Relaxed structures: CaNiBN

In CaNiBN, every Ni atom was replaced by Cu or Pt. Each began in the structure of CaNiBN, and the atoms and the lattice relaxed within its symmetry.

CaNiBN (P4/nmm), relaxed in PBEsol (VASP):
{"group": "P4/nmm", "origin": 2, "cell": {"a": 3.487, "c": 7.557}, "sites": [["B", "2c", 0.25, 0.25, 0.153], ["Ca", "2c", 0.25, 0.25, 0.6585], ["N", "2c", 0.25, 0.25, 0.3372], ["Ni", "2a", 0.25, 0.75, 0]]}

CaNiBN (P4/nmm), relaxed in LDA (GPAW):
{"group": "P4/nmm", "origin": 2, "cell": {"a": 3.447, "c": 7.476}, "sites": [["B", "2c", 0.25, 0.25, 0.1522], ["Ca", "2c", 0.25, 0.25, 0.6578], ["N", "2c", 0.25, 0.25, 0.3372], ["Ni", "2a", 0.25, 0.75, 0]]}

CaNiBN (P4/nmm), relaxed in r2SCAN (VASP):
{"group": "P4/nmm", "origin": 2, "cell": {"a": 3.51, "c": 7.607}, "sites": [["B", "2c", 0.25, 0.25, 0.1532], ["Ca", "2c", 0.25, 0.25, 0.6588], ["N", "2c", 0.25, 0.25, 0.3356], ["Ni", "2a", 0.25, 0.75, 0]]}

CaCuBN (P4/nmm), relaxed in LDA (GPAW):
{"group": "P4/nmm", "origin": 2, "cell": {"a": 3.455, "c": 7.758}, "sites": [["B", "2c", 0.25, 0.25, 0.1735], ["Ca", "2c", 0.25, 0.25, 0.6538], ["Cu", "2a", 0.25, 0.75, 0], ["N", "2c", 0.25, 0.25, 0.3485]]}

CaCuBN (P4/nmm), relaxed in r2SCAN (VASP):
{"group": "P4/nmm", "origin": 2, "cell": {"a": 3.526, "c": 7.893}, "sites": [["B", "2c", 0.25, 0.25, 0.1744], ["Ca", "2c", 0.25, 0.25, 0.6541], ["Cu", "2a", 0.25, 0.75, 0], ["N", "2c", 0.25, 0.25, 0.3472]]}

CaPtBN (P4/nmm), relaxed in LDA (GPAW):
{"group": "P4/nmm", "origin": 2, "cell": {"a": 3.709, "c": 7.554}, "sites": [["B", "2c", 0.25, 0.25, 0.1644], ["Ca", "2c", 0.25, 0.25, 0.6533], ["N", "2c", 0.25, 0.25, 0.3464], ["Pt", "2a", 0.25, 0.75, 0]]}

CaPtBN (P4/nmm), relaxed in r2SCAN (VASP):
{"group": "P4/nmm", "origin": 2, "cell": {"a": 3.773, "c": 7.653}, "sites": [["B", "2c", 0.25, 0.25, 0.165], ["Ca", "2c", 0.25, 0.25, 0.6551], ["N", "2c", 0.25, 0.25, 0.3448], ["Pt", "2a", 0.25, 0.75, 0]]}

CaPtBN (P4/nmm), held on the lattice of CaNiBN, relaxed in PBEsol (VASP):
{"group": "P4/nmm", "origin": 2, "cell": {"a": 3.487, "c": 7.557}, "sites": [["B", "2c", 0.25, 0.25, 0.1722], ["Ca", "2c", 0.25, 0.25, 0.6514], ["N", "2c", 0.25, 0.25, 0.3536], ["Pt", "2a", 0.25, 0.75, 0]]}

CaPtBN (P4/nmm), held on the lattice of CaNiBN, relaxed in LDA (GPAW):
{"group": "P4/nmm", "origin": 2, "cell": {"a": 3.447, "c": 7.477}, "sites": [["B", "2c", 0.25, 0.25, 0.1726], ["Ca", "2c", 0.25, 0.25, 0.6512], ["N", "2c", 0.25, 0.25, 0.3544], ["Pt", "2a", 0.25, 0.75, 0]]}

CaPtBN (P4/nmm), held on the lattice of CaNiBN, relaxed in r2SCAN (VASP):
{"group": "P4/nmm", "origin": 2, "cell": {"a": 3.51, "c": 7.609}, "sites": [["B", "2c", 0.25, 0.25, 0.172], ["Ca", "2c", 0.25, 0.25, 0.6514], ["N", "2c", 0.25, 0.25, 0.3516], ["Pt", "2a", 0.25, 0.75, 0]]}
